LiBa3SrBi3O12 (R-3m)

This crystal was derived from LiBa4Ta3O12 (Im-3m) by replacing Ta by Bi, then replacing 25% of the Ba by Sr in an ordered pattern.

VASP relaxed the cell in HSE06, with PBE PAW potentials (Li_sv, O, Sr_sv, Ba_sv_GW, Bi_d), a 520 eV cutoff, Gaussian smearing of 0.02 eV, 25% exact exchange screened at 0.2 1/Å, and energies, forces and stresses corrected to twice the k-points along each axis by r2SCAN's change. A copy was also relaxed with r2SCAN (VASP).

Computing times, on virtual CPUs of a shared Intel Xeon server
Method | k-points | One run
HSE06 (VASP) | 2×2×2 | 4.9 min on 16 CPUs
r2SCAN (VASP) | 4×4×4 | 3.8 min on 4 CPUs
mBJ (VASP) | 4×4×4 | 11 min on 2 CPUs
TASK (VASP) | 4×4×4 | 6.4 min on 2 CPUs
r2SCAN0 (VASP) | 2×2×2 | 3.9 min on 16 CPUs
One run is the wall time to compute the 20-atom cell from scratch, at fixed geometry with those k-points, plus any analysis of its bands, orbitals and charges, which differs between methods. Semilocal runs correct the energies, forces and stresses of HSE06 (VASP) for a coarse k-mesh, and a single run's time leaves them out.

A machine-learned potential finds that this structure, once disturbed, distorts and gains at least 29 meV per atom. Spin-orbit coupling is left out of the properties listed below, though the crystal holds Bi. The HSE06 k-mesh is coarse, which can put its gap about 0.05 eV off.

Property | Method and value
Band gap (eV) | HSE06 gives 2.09, r2SCAN gives 0.94
Formation energy (eV/atom) | HSE06 gives −1.825, r2SCAN gives −2.015
Volume per atom (Å³) | HSE06 gives 15.05, r2SCAN gives 15.18
Harmonic-mean electron mass (m_e) | HSE06 gives 0.342, r2SCAN gives 0.318

In HSE06 the gap is direct; the valence edge is mainly O p; the conduction edge is mainly O p and Bi s. r2SCAN0 typically makes a semiconductor's gap 0.7 eV too wide. The hybrid r2SCAN0 in the program VASP disagrees on the band gap, giving 3.00 eV. mBJ in the program VASP disagrees on the harmonic-mean electron mass, giving 0.458 m_e.

At 0 K, the machine-learned potential MACE-MPA-0+D3(BJ) finds it unstable, with imaginary vibration at the zone centre (down to 131i cm⁻¹).

The crystal is trigonal, R-3m (No. 166, hexagonal axes), with a = 11.914 Å, c = 7.346 Å. Its sites are Li 3a (0, 0, 0); O 18g (0, 0.2486, 1/2), 18h (0.0868, 0.1736, 0.179); Sr 3b (0, 0, 1/2); Ba 9d (0, 1/2, 1/2); Bi 9e (0, 1/2, 0).